Mg2Cd3SeTe4 (I4mm)

Mg2Cd3SeTe4 was modelled from Pb2Zn3SeTe4 (I4mm; itself made from ZnTe by substitution) by replacing Zn by Cd, then replacing Pb by Mg.

The geometry is from r2SCAN (VASP, 450 eV cutoff) under symmetry constraints. Single-point runs followed with the hybrid HSE06 (VASP). Values from PBEsol (VASP) and the machine-learned potential SevenNet-0 follow a separate relaxation.

Computing times, on virtual CPUs of a shared Intel Xeon server
Method | k-points | One run
r2SCAN (VASP) | 8×8×8 | 3.7 min on 4 CPUs
PBEsol (VASP) | 8×8×8 | 3.1 min on 2 CPUs
r2SCAN-L (VASP) | 8×8×8 | 4.3 min on 2 CPUs
rSCAN (VASP) | 8×8×8 | 14 min on 2 CPUs
HSE06 (VASP) | 8×8×8 | 71 min on 16 CPUs
SevenNet-0 | n/a | under 1 s on 1 CPU
One run is the wall time to compute the 10-atom cell from scratch, at fixed geometry with those k-points, plus any analysis of its bands, orbitals and charges, which differs between methods. HSE06 (VASP) takes its exact exchange from every second k-point along each axis.

A machine-learned potential finds that this structure, once disturbed, distorts and gains at least 6 meV per atom. HSE06 tends to make a metal's bands too wide and its moments too large, so a GGA is often nearer to measurement. The density of states is a broadened average over interpolated bands, and can be 20% or more from the value at the Fermi level itself. A review of the runs doubts the density of states from HSE06 (VASP), as the average over energy may be far from the value at the Fermi level itself, and can even change the other way.

The crystal is tetragonal (I4mm). Its primitive cell in POSCAR format:
Mg2Cd3SeTe4
1.0
0 -4.2137 0
-4.2137 0 0
2.1069 -2.1069 -14.9367
Cd Se Te Mg
3 1 4 2
Direct
0.3932 0.6068 0.2136
0.7996 0.2004 0.4007
0.5987 0.4013 0.8026
0.2981 0.7019 0.4037
0.8986 0.1014 0.2027
0.702 0.298 0.5959
0.1018 0.8982 0.7965
0.498 0.502 0.0041
0.0017 0.9983 0.9966
0.2081 0.7919 0.5837

At 0 K, SevenNet-0 finds a vibration that is very soft or unstable.

Formation energy (eV/atom): r2SCAN gives −0.665, PBEsol gives −0.514, SevenNet-0 gives −0.549
Volume per atom (Å³): r2SCAN gives 26.52, PBEsol gives 25.71, SevenNet-0 gives 27.08
Density of states at E_F (states/eV per atom): r2SCAN gives 0.23, HSE06 gives 0.16, PBEsol gives 0.28

It has no band gap in r2SCAN, and the states at the Fermi level are mainly Te p. It has none in HSE06 either.